Relaxed structures: TaHf5CN5

In TaHf5CN5, one C atom in 4 was replaced by B or P. All runs used one cell of 48 atoms, in which the atoms and the lattice relaxed.

TaHf5CN5 (P3m1), relaxed in r2SCAN+D3(BJ)-ATM:
{"group": "P3m1", "cell": {"a": 3.203, "c": 15.546}, "sites": [["C", "1b", "1/3", "2/3", 0.3322], ["Hf", "1a", 0, 0, 0.4156], ["Hf", "1b", "1/3", "2/3", 0.0761], ["Hf", "1b", "1/3", "2/3", 0.5875], ["Hf", "1c", "2/3", "1/3", 0.2495], ["Hf", "1c", "2/3", "1/3", 0.7541], ["N", "1a", 0, 0, 0.1594], ["N", "1a", 0, 0, 0.6709], ["N", "1b", "1/3", "2/3", 0.8364], ["N", "1c", "2/3", "1/3", 0.5048], ["N", "1c", "2/3", "1/3", 0.9963], ["Ta", "1a", 0, 0, 0.9173]]}

P substituting for C in TaHf5CN5 (P3m1), 1 in 4, relaxed in r2SCAN (doubtful: the cells may differ in a second way, such as a distortion that only some of them made, so their differences needn't come from the stated change):
{"group": "P3m1", "cell": {"a": 6.454, "c": 15.69}, "sites": [["C", "3d", 0.0004, 0.5002, 0.3325], ["Hf", "1a", 0, 0, 0.0758], ["Hf", "1a", 0, 0, 0.5882], ["Hf", "1b", "1/3", "2/3", 0.2486], ["Hf", "1b", "1/3", "2/3", 0.7522], ["Hf", "1c", "2/3", "1/3", 0.416], ["Hf", "3d", 0.0018, 0.5009, 0.5897], ["Hf", "3d", 0.1761, 0.3521, 0.4213], ["Hf", "3d", 0.3315, 0.1657, 0.7549], ["Hf", "3d", 0.3522, 0.1761, 0.2444], ["Hf", "3d", 0.5025, 0.0051, 0.074], ["N", "1a", 0, 0, 0.8398], ["N", "1b", "1/3", "2/3", 0.0032], ["N", "1b", "1/3", "2/3", 0.5087], ["N", "1c", "2/3", "1/3", 0.156], ["N", "1c", "2/3", "1/3", 0.6725], ["N", "3d", 0.1643, 0.3287, 0.6723], ["N", "3d", 0.1667, 0.3334, 0.157], ["N", "3d", 0.3196, 0.1598, 0.9918], ["N", "3d", 0.3359, 0.168, 0.5074], ["N", "3d", 0.5029, 0.0057, 0.8344], ["P", "1a", 0, 0, 0.3327], ["Ta", "1c", "2/3", "1/3", 0.9219], ["Ta", "3d", 0.1803, 0.3605, 0.9151]]}

P substituting for C in TaHf5CN5 (P3m1), 1 in 4, relaxed in PBEsol:
{"group": "P3m1", "cell": {"a": 6.425, "c": 15.551}, "sites": [["C", "3d", 0, 0.5, 0.3323], ["Hf", "1a", 0, 0, 0.0749], ["Hf", "1a", 0, 0, 0.5889], ["Hf", "1b", "1/3", "2/3", 0.249], ["Hf", "1b", "1/3", "2/3", 0.7552], ["Hf", "1c", "2/3", "1/3", 0.416], ["Hf", "3d", 0.0011, 0.5006, 0.0742], ["Hf", "3d", 0.1756, 0.3513, 0.4225], ["Hf", "3d", 0.3326, 0.1663, 0.7558], ["Hf", "3d", 0.3513, 0.1757, 0.2428], ["Hf", "3d", 0.5002, 0.0004, 0.5895], ["N", "1a", 0, 0, 0.837], ["N", "1b", "1/3", "2/3", 0.5095], ["N", "1b", "1/3", "2/3", 0.994], ["N", "1c", "2/3", "1/3", 0.1546], ["N", "1c", "2/3", "1/3", 0.673], ["N", "3d", 0.1659, 0.3318, 0.6727], ["N", "3d", 0.1674, 0.3348, 0.1572], ["N", "3d", 0.3316, 0.1658, 0.994], ["N", "3d", 0.3349, 0.1674, 0.507], ["N", "3d", 0.5004, 0.0007, 0.8366], ["P", "1a", 0, 0, 0.3324], ["Ta", "1c", "2/3", "1/3", 0.9163], ["Ta", "3d", 0.1671, 0.3342, 0.9153]]}

P substituting for C in TaHf5CN5 (P3m1), 1 in 4, relaxed in r2SCAN+D3(BJ)-ATM (doubtful: the cells may differ in a second way, such as a distortion that only some of them made, so their differences needn't come from the stated change):
{"group": "P3m1", "cell": {"a": 6.441, "c": 15.659}, "sites": [["C", "3d", 0.0004, 0.5002, 0.3325], ["Hf", "1a", 0, 0, 0.0759], ["Hf", "1a", 0, 0, 0.5882], ["Hf", "1b", "1/3", "2/3", 0.2486], ["Hf", "1b", "1/3", "2/3", 0.7524], ["Hf", "1c", "2/3", "1/3", 0.416], ["Hf", "3d", 0.0017, 0.5008, 0.5897], ["Hf", "3d", 0.176, 0.352, 0.4213], ["Hf", "3d", 0.3314, 0.1657, 0.7549], ["Hf", "3d", 0.3522, 0.1761, 0.2443], ["Hf", "3d", 0.5025, 0.005, 0.074], ["N", "1a", 0, 0, 0.8399], ["N", "1b", "1/3", "2/3", 0.0031], ["N", "1b", "1/3", "2/3", 0.5087], ["N", "1c", "2/3", "1/3", 0.1559], ["N", "1c", "2/3", "1/3", 0.6725], ["N", "3d", 0.1644, 0.3289, 0.6723], ["N", "3d", 0.1668, 0.3335, 0.1571], ["N", "3d", 0.3196, 0.1598, 0.9919], ["N", "3d", 0.336, 0.168, 0.5074], ["N", "3d", 0.503, 0.0061, 0.8343], ["P", "1a", 0, 0, 0.3327], ["Ta", "1c", "2/3", "1/3", 0.9219], ["Ta", "3d", 0.18, 0.3599, 0.915]]}
